Relaxed structures: InGaNAs

One point defect at a time was put into InGaNAs: In-on-Ga antisite (next to 1 N); As vacancy (next to 4 In); Cu interstitial. The perfect cell has 32 atoms. Its lattice was held, and the atoms relaxed.

InGaNAs (P3m1), relaxed in PBEsol (Quantum ESPRESSO):
{"group": "P3m1", "cell": {"a": 3.716, "c": 12.63}, "sites": [["As", "1b", "1/3", "2/3", 0.3231], ["As", "1b", "1/3", "2/3", 0.8126], ["Ga", "1a", 0, 0, 0.7342], ["Ga", "1b", "1/3", "2/3", 0.0076], ["In", "1a", 0, 0, 0.2144], ["In", "1b", "1/3", "2/3", 0.5338], ["N", "1a", 0, 0, 0.0454], ["N", "1a", 0, 0, 0.579]]}

A neutral In-on-Ga antisite (next to 1 N) in InGaNAs (P3m1), 32-atom cell, relaxed in PBEsol (Quantum ESPRESSO):
{"group": "P3m1", "cell": {"a": 7.432, "c": 12.63}, "sites": [["As", "1b", "1/3", "2/3", 0.1873], ["As", "1b", "1/3", "2/3", 0.6753], ["As", "3d", 0.3357, 0.1678, 0.6789], ["As", "3d", 0.3518, 0.1759, 0.1814], ["Ga", "1b", "1/3", "2/3", 0.9906], ["Ga", "3d", 0.0014, 0.5007, 0.2685], ["Ga", "3d", 0.3332, 0.1666, 0.9875], ["In", "1a", 0, 0, 0.2645], ["In", "1a", 0, 0, 0.7841], ["In", "1b", "1/3", "2/3", 0.4667], ["In", "3d", 0.003, 0.5015, 0.7851], ["In", "3d", 0.3347, 0.1674, 0.4707], ["N", "1a", 0, 0, 0.4342], ["N", "1a", 0, 0, 0.9533], ["N", "3d", 0.0029, 0.5015, 0.9535], ["N", "3d", 0.5003, 0.0007, 0.4224]]}

A neutral As vacancy (next to 4 In) in InGaNAs (P3m1), 32-atom cell, relaxed in PBEsol (Quantum ESPRESSO):
{"group": "P3m1", "cell": {"a": 7.432, "c": 12.63}, "sites": [["As", "1a", 0, 0, 0.1906], ["As", "3d", 0.0144, 0.5072, 0.6816], ["As", "3d", 0.5001, 0.0002, 0.1846], ["Ga", "1a", 0, 0, 0.9952], ["Ga", "1c", "2/3", "1/3", 0.2676], ["Ga", "3d", 0.0014, 0.5007, 0.987], ["Ga", "3d", 0.1685, 0.3371, 0.2687], ["In", "1a", 0, 0, 0.4678], ["In", "1c", "2/3", "1/3", 0.7785], ["In", "3d", 0.14, 0.2799, 0.7806], ["In", "3d", 0.5008, 0.0015, 0.4721], ["N", "1c", "2/3", "1/3", 0.4218], ["N", "1c", "2/3", "1/3", 0.9501], ["N", "3d", 0.1657, 0.3315, 0.9521], ["N", "3d", 0.1683, 0.3367, 0.4238]]}

A neutral Cu interstitial in InGaNAs (P3m1), 32-atom cell, relaxed in PBEsol (Quantum ESPRESSO):
{"group": "P3", "cell": {"a": 7.432, "c": 12.63}, "sites": [["As", "1c", "2/3", "1/3", 0.1815], ["As", "1c", "2/3", "1/3", 0.677], ["As", "3d", 0.1219, 0.3572, 0.6675], ["As", "3d", 0.1641, 0.3311, 0.1843], ["Cu", "1a", 0, 0, 0.663], ["Ga", "1b", "1/3", "2/3", 0.2594], ["Ga", "1c", "2/3", "1/3", 0.9861], ["Ga", "3d", 0.1594, 0.3262, 0.9898], ["Ga", "3d", 0.3358, 0.1689, 0.2627], ["In", "1b", "1/3", "2/3", 0.7947], ["In", "1c", "2/3", "1/3", 0.4644], ["In", "3d", 0.1639, 0.83, 0.4594], ["In", "3d", 0.3341, 0.2184, 0.7826], ["N", "1b", "1/3", "2/3", 0.414], ["N", "1b", "1/3", "2/3", 0.9601], ["N", "3d", 0.3289, 0.1684, 0.9499], ["N", "3d", 0.3357, 0.1667, 0.4174]]}
